Relaxed structures: Np3Se4

The amount of P in Np3Se4 was varied, by putting it in place of one Se atom in cells of 28 and 14 atoms. In each cell the atoms and the lattice relaxed.

Np3Se4 (I-43d), spin-polarized, relaxed in rVV10:
{"group": "I-43d", "cell": {"a": 8.882}, "sites": [["Np", "12b", 0, 0.25, 0.875], ["Se", "16c", 0.0746, 0.4254, 0.5746]]}

Np3Se4 (I-43d), spin-polarized, relaxed in HSE06:
{"group": "I-43d", "cell": {"a": 8.852}, "sites": [["Np", "12b", 0, 0.25, 0.875], ["Se", "16c", 0.0754, 0.4246, 0.5754]]}

P substituting for Se in Np3Se4 (I-43d), 6.25% P, spin-polarized, relaxed in PBEsol:
{"group": "R3", "cell": {"a": 12.051, "c": 14.734}, "sites": [["Np", "9b", 0.0389, 0.2014, 0.9629], ["Np", "9b", 0.0405, 0.8379, 0.2045], ["Np", "9b", 0.0413, 0.8328, 0.7075], ["Np", "9b", 0.0416, 0.2091, 0.4584], ["P", "3a", 0, 0, 0.0785], ["Se", "3a", 0, 0, 0.3276], ["Se", "3a", 0, 0, 0.576], ["Se", "3a", 0, 0, 0.8256], ["Se", "9b", 0.1143, 0.7305, 0.5571], ["Se", "9b", 0.1145, 0.381, 0.8094], ["Se", "9b", 0.115, 0.3828, 0.3071], ["Se", "9b", 0.1167, 0.7319, 0.0571]]}

P substituting for Se in Np3Se4 (I-43d), 12.5% P, spin-polarized, relaxed in PBEsol:
{"group": "R3", "cell": {"a": 12.018, "c": 7.33}, "sites": [["Np", "9b", 0.1699, 0.7056, 0.0926], ["Np", "9b", 0.1706, 0.4639, 0.5743], ["P", "3a", 0, 0, 0.6564], ["Se", "3a", 0, 0, 0.1542], ["Se", "9b", 0.0463, 0.5995, 0.4505], ["Se", "9b", 0.0514, 0.4485, 0.9457]]}
